Relaxed structures: TiSi2O6

In TiSi2O6, every Ti atom was replaced by Ge, Zr, Hf or W. Each began in the structure of TiSi2O6, and the atoms and the lattice relaxed within its symmetry.

GeSi2O6 (C222), held on the lattice of TiSi2O6, relaxed in PBEsol (VASP):
{"group": "C222", "cell": {"a": 5.156, "b": 9.436, "c": 5.825}, "sites": [["Ge", "2b", 0, 0.5, 0], ["O", "4h", 0, 0.2185, 0.5], ["O", "8l", 0.1945, 0.3901, 0.1732], ["Si", "4k", 0.25, 0.25, 0.3343]]}
